Relaxed structures: Cr2Al

In Cr2Al, every Al atom was replaced by Ga or In. Each began in the structure of Cr2Al, and the atoms and the lattice relaxed within its symmetry.

Cr2Al (I4/mmm), relaxed in LAK (VASP):
{"group": "I4/mmm", "cell": {"a": 2.956, "c": 8.722}, "sites": [["Al", "2a", 0, 0, 0], ["Cr", "4e", 0, 0, 0.3153]]}

Cr2Ga (I4/mmm), relaxed in LAK (VASP):
{"group": "I4/mmm", "cell": {"a": 2.98, "c": 8.607}, "sites": [["Cr", "4e", 0, 0, 0.3161], ["Ga", "2a", 0, 0, 0]]}

Cr2In (I4/mmm), relaxed in PBEsol (VASP):
{"group": "I4/mmm", "cell": {"a": 3.006, "c": 9.358}, "sites": [["Cr", "4e", 0, 0, 0.3064], ["In", "2a", 0, 0, 0]]}

Cr2In (I4/mmm), relaxed in LAK (VASP):
{"group": "I4/mmm", "cell": {"a": 3.059, "c": 9.639}, "sites": [["Cr", "4e", 0, 0, 0.306], ["In", "2a", 0, 0, 0]]}

Cr2In (I4/mmm), relaxed in LDA (SIESTA):
{"group": "I4/mmm", "cell": {"a": 2.979, "c": 9.358}, "sites": [["Cr", "4e", 0, 0, 0.3057], ["In", "2a", 0, 0, 0]]}

Cr2Ga (I4/mmm), held on the lattice of Cr2Al, relaxed in r2SCAN (VASP):
{"group": "I4/mmm", "cell": {"a": 2.92, "c": 8.643}, "sites": [["Cr", "4e", 0, 0, 0.3152], ["Ga", "2a", 0, 0, 0]]}

Cr2Ga (I4/mmm), held on the lattice of Cr2Al, relaxed in PBEsol (VASP):
{"group": "I4/mmm", "cell": {"a": 2.921, "c": 8.574}, "sites": [["Cr", "4e", 0, 0, 0.316], ["Ga", "2a", 0, 0, 0]]}

Cr2Ga (I4/mmm), held on the lattice of Cr2Al, relaxed in LAK (VASP):
{"group": "I4/mmm", "cell": {"a": 2.956, "c": 8.721}, "sites": [["Cr", "4e", 0, 0, 0.3156], ["Ga", "2a", 0, 0, 0]]}
